Relaxed structures: CaZn2Sb2

In CaZn2Sb2, every Zn atom was replaced by Cu or Sn. Each began in the structure of CaZn2Sb2, and the atoms and the lattice relaxed within its symmetry.

CaZn2Sb2 (P-3m1), relaxed in PBE (CP2K):
{"group": "P-3m1", "cell": {"a": 4.52, "c": 7.501}, "sites": [["Ca", "1a", 0, 0, 0], ["Sb", "2d", "1/3", "2/3", 0.2567], ["Zn", "2d", "1/3", "2/3", 0.634]]}

CaCu2Sb2 (P-3m1), unstable to distortion according to a learned potential, relaxed in PBE (CP2K):
{"group": "P-3m1", "cell": {"a": 4.501, "c": 6.804}, "sites": [["Ca", "1a", 0, 0, 0], ["Cu", "2d", "1/3", "2/3", 0.6929], ["Sb", "2d", "1/3", "2/3", 0.2914]]}

CaSn2Sb2 (P-3m1), unstable to distortion according to a learned potential, relaxed in PBE (CP2K):
{"group": "P-3m1", "cell": {"a": 5.361, "c": 6.712}, "sites": [["Ca", "1a", 0, 0, 0], ["Sb", "2d", "1/3", "2/3", 0.2372], ["Sn", "2d", "1/3", "2/3", 0.692]]}

CaSn2Sb2 (P-3m1), held on the lattice of CaZn2Sb2, relaxed in PBEsol (our DFT code):
{"group": "P-3m1", "cell": {"a": 4.413, "c": 7.337}, "sites": [["Ca", "1a", 0, 0, 0], ["Sb", "2d", "1/3", "2/3", 0.1835], ["Sn", "2d", "1/3", "2/3", 0.6288]]}

CaSn2Sb2 (P-3m1), held on the lattice of CaZn2Sb2, relaxed in PBE (CP2K):
{"group": "P-3m1", "cell": {"a": 4.519, "c": 7.502}, "sites": [["Ca", "1a", 0, 0, 0], ["Sb", "2d", "1/3", "2/3", 0.1847], ["Sn", "2d", "1/3", "2/3", 0.6285]]}
